Relaxed structures: Ru2Al3

In Ru2Al3, every Ru atom was replaced by Ni, Cu or Pd. Each began in the structure of Ru2Al3, and the atoms and the lattice relaxed within its symmetry.

Ru2Al3 (P-3m1), relaxed in AM05 (VASP):
{"group": "P-3m1", "cell": {"a": 4.176, "c": 5.035}, "sites": [["Al", "1a", 0, 0, 0], ["Al", "2d", "1/3", "2/3", 0.6458], ["Ru", "2d", "1/3", "2/3", 0.1525]]}

Ru2Al3 (P-3m1), relaxed in optPBE-vdW (VASP):
{"group": "P-3m1", "cell": {"a": 4.221, "c": 5.095}, "sites": [["Al", "1a", 0, 0, 0], ["Al", "2d", "1/3", "2/3", 0.6468], ["Ru", "2d", "1/3", "2/3", 0.1557]]}

Ru2Al3 (P-3m1), relaxed in SCAN (VASP):
{"group": "P-3m1", "cell": {"a": 4.169, "c": 5.008}, "sites": [["Al", "1a", 0, 0, 0], ["Al", "2d", "1/3", "2/3", 0.6517], ["Ru", "2d", "1/3", "2/3", 0.1578]]}

Ni2Al3 (P-3m1), relaxed in optPBE-vdW (VASP):
{"group": "P-3m1", "cell": {"a": 4.044, "c": 4.931}, "sites": [["Al", "1a", 0, 0, 0], ["Al", "2d", "1/3", "2/3", 0.6478], ["Ni", "2d", "1/3", "2/3", 0.1484]]}

Ni2Al3 (P-3m1), relaxed in SCAN (VASP):
{"group": "P-3m1", "cell": {"a": 3.982, "c": 4.859}, "sites": [["Al", "1a", 0, 0, 0], ["Al", "2d", "1/3", "2/3", 0.649], ["Ni", "2d", "1/3", "2/3", 0.148]]}

Cu2Al3 (P-3m1), relaxed in optPBE-vdW (VASP):
{"group": "P-3m1", "cell": {"a": 4.152, "c": 5.074}, "sites": [["Al", "1a", 0, 0, 0], ["Al", "2d", "1/3", "2/3", 0.6499], ["Cu", "2d", "1/3", "2/3", 0.1633]]}

Cu2Al3 (P-3m1), held on the lattice of Ru2Al3, relaxed in r2SCAN (our DFT code):
{"group": "P-3m1", "cell": {"a": 4.188, "c": 5.044}, "sites": [["Al", "1a", 0, 0, 0], ["Al", "2d", "1/3", "2/3", 0.6504], ["Cu", "2d", "1/3", "2/3", 0.1597]]}

Cu2Al3 (P-3m1), held on the lattice of Ru2Al3, relaxed in PBEsol (our DFT code):
{"group": "P-3m1", "cell": {"a": 4.179, "c": 5.038}, "sites": [["Al", "1a", 0, 0, 0], ["Al", "2d", "1/3", "2/3", 0.6491], ["Cu", "2d", "1/3", "2/3", 0.1573]]}

Cu2Al3 (P-3m1), held on the lattice of Ru2Al3, relaxed in optPBE-vdW (VASP):
{"group": "P-3m1", "cell": {"a": 4.221, "c": 5.095}, "sites": [["Al", "1a", 0, 0, 0], ["Al", "2d", "1/3", "2/3", 0.65], ["Cu", "2d", "1/3", "2/3", 0.1627]]}

Cu2Al3 (P-3m1), held on the lattice of Ru2Al3, relaxed in SCAN (VASP):
{"group": "P-3m1", "cell": {"a": 4.169, "c": 5.007}, "sites": [["Al", "1a", 0, 0, 0], ["Al", "2d", "1/3", "2/3", 0.6492], ["Cu", "2d", "1/3", "2/3", 0.1577]]}

Cu2Al3 (P-3m1), held on the lattice of Ru2Al3, relaxed in HSE06 (our DFT code):
{"group": "P-3m1", "cell": {"a": 4.175, "c": 5.008}, "sites": [["Al", "1a", 0, 0, 0], ["Al", "2d", "1/3", "2/3", 0.6468], ["Cu", "2d", "1/3", "2/3", 0.1558]]}
